Relaxed structures: Co4ZnIn3

In Co4ZnIn3, every Zn atom was replaced by Li, Mg, Cu or Cd. Each began in the structure of Co4ZnIn3, and the atoms and the lattice relaxed within its symmetry.

Co4ZnIn3 (P4/mmm), relaxed in r2SCAN+rVV10:
{"group": "P4/mmm", "cell": {"a": 3.026, "c": 11.968}, "sites": [["Co", "2g", 0, 0, 0.109], ["Co", "2g", 0, 0, 0.3701], ["In", "1d", 0.5, 0.5, 0.5], ["In", "2h", 0.5, 0.5, 0.2381], ["Zn", "1c", 0.5, 0.5, 0]]}

Co4LiIn3 (P4/mmm), spin-polarized, relaxed in PBEsol:
{"group": "P4/mmm", "cell": {"a": 3.084, "c": 11.537}, "sites": [["Co", "2g", 0, 0, 0.1006], ["Co", "2g", 0, 0, 0.3681], ["In", "1d", 0.5, 0.5, 0.5], ["In", "2h", 0.5, 0.5, 0.2335], ["Li", "1c", 0.5, 0.5, 0]]}

Co4LiIn3 (P4/mmm), spin-polarized, relaxed in r2SCAN+rVV10:
{"group": "P4/mmm", "cell": {"a": 3.109, "c": 11.69}, "sites": [["Co", "2g", 0, 0, 0.0973], ["Co", "2g", 0, 0, 0.3681], ["In", "1d", 0.5, 0.5, 0.5], ["In", "2h", 0.5, 0.5, 0.2349], ["Li", "1c", 0.5, 0.5, 0]]}

Co4MgIn3 (P4/mmm), relaxed in r2SCAN:
{"group": "P4/mmm", "cell": {"a": 3.075, "c": 12.155}, "sites": [["Co", "2g", 0, 0, 0.1227], ["Co", "2g", 0, 0, 0.3736], ["In", "1d", 0.5, 0.5, 0.5], ["In", "2h", 0.5, 0.5, 0.2438], ["Mg", "1c", 0.5, 0.5, 0]]}

Co4MgIn3 (P4/mmm), relaxed in PBEsol:
{"group": "P4/mmm", "cell": {"a": 3.064, "c": 12.103}, "sites": [["Co", "2g", 0, 0, 0.1234], ["Co", "2g", 0, 0, 0.3737], ["In", "1d", 0.5, 0.5, 0.5], ["In", "2h", 0.5, 0.5, 0.2443], ["Mg", "1c", 0.5, 0.5, 0]]}

Co4MgIn3 (P4/mmm), relaxed in r2SCAN+rVV10:
{"group": "P4/mmm", "cell": {"a": 3.063, "c": 12.11}, "sites": [["Co", "2g", 0, 0, 0.1226], ["Co", "2g", 0, 0, 0.3736], ["In", "1d", 0.5, 0.5, 0.5], ["In", "2h", 0.5, 0.5, 0.244], ["Mg", "1c", 0.5, 0.5, 0]]}

Co4CuIn3 (P4/mmm), spin-polarized, relaxed in PBEsol:
{"group": "P4/mmm", "cell": {"a": 3.055, "c": 11.711}, "sites": [["Co", "2g", 0, 0, 0.1031], ["Co", "2g", 0, 0, 0.3685], ["Cu", "1c", 0.5, 0.5, 0], ["In", "1d", 0.5, 0.5, 0.5], ["In", "2h", 0.5, 0.5, 0.2352]]}

Co4CuIn3 (P4/mmm), spin-polarized, relaxed in r2SCAN+rVV10:
{"group": "P4/mmm", "cell": {"a": 3.094, "c": 11.806}, "sites": [["Co", "2g", 0, 0, 0.1009], ["Co", "2g", 0, 0, 0.3687], ["Cu", "1c", 0.5, 0.5, 0], ["In", "1d", 0.5, 0.5, 0.5], ["In", "2h", 0.5, 0.5, 0.2376]]}

Co4CdIn3 (P4/mmm), relaxed in PBEsol:
{"group": "P4/mmm", "cell": {"a": 3.07, "c": 12.239}, "sites": [["Cd", "1c", 0.5, 0.5, 0], ["Co", "2g", 0, 0, 0.1284], ["Co", "2g", 0, 0, 0.3753], ["In", "1d", 0.5, 0.5, 0.5], ["In", "2h", 0.5, 0.5, 0.2481]]}

Co4CdIn3 (P4/mmm), relaxed in r2SCAN+rVV10:
{"group": "P4/mmm", "cell": {"a": 3.07, "c": 12.258}, "sites": [["Cd", "1c", 0.5, 0.5, 0], ["Co", "2g", 0, 0, 0.1289], ["Co", "2g", 0, 0, 0.3755], ["In", "1d", 0.5, 0.5, 0.5], ["In", "2h", 0.5, 0.5, 0.2482]]}

Co4CdIn3 (P4/mmm), relaxed in HSE06:
{"group": "P4/mmm", "cell": {"a": 3.08, "c": 12.304}, "sites": [["Cd", "1c", 0.5, 0.5, 0], ["Co", "2g", 0, 0, 0.1321], ["Co", "2g", 0, 0, 0.3763], ["In", "1d", 0.5, 0.5, 0.5], ["In", "2h", 0.5, 0.5, 0.2485]]}

Co4CdIn3 (P4/mmm), held on the lattice of Co4ZnIn3, relaxed in r2SCAN:
{"group": "P4/mmm", "cell": {"a": 3.038, "c": 12.014}, "sites": [["Cd", "1c", 0.5, 0.5, 0], ["Co", "2g", 0, 0, 0.1281], ["Co", "2g", 0, 0, 0.3753], ["In", "1d", 0.5, 0.5, 0.5], ["In", "2h", 0.5, 0.5, 0.248]]}

Co4CdIn3 (P4/mmm), held on the lattice of Co4ZnIn3, relaxed in PBEsol:
{"group": "P4/mmm", "cell": {"a": 3.025, "c": 11.972}, "sites": [["Cd", "1c", 0.5, 0.5, 0], ["Co", "2g", 0, 0, 0.1274], ["Co", "2g", 0, 0, 0.3751], ["In", "1d", 0.5, 0.5, 0.5], ["In", "2h", 0.5, 0.5, 0.2479]]}

Co4CdIn3 (P4/mmm), held on the lattice of Co4ZnIn3, relaxed in r2SCAN+rVV10:
{"group": "P4/mmm", "cell": {"a": 3.026, "c": 11.971}, "sites": [["Cd", "1c", 0.5, 0.5, 0], ["Co", "2g", 0, 0, 0.1278], ["Co", "2g", 0, 0, 0.3752], ["In", "1d", 0.5, 0.5, 0.5], ["In", "2h", 0.5, 0.5, 0.248]]}
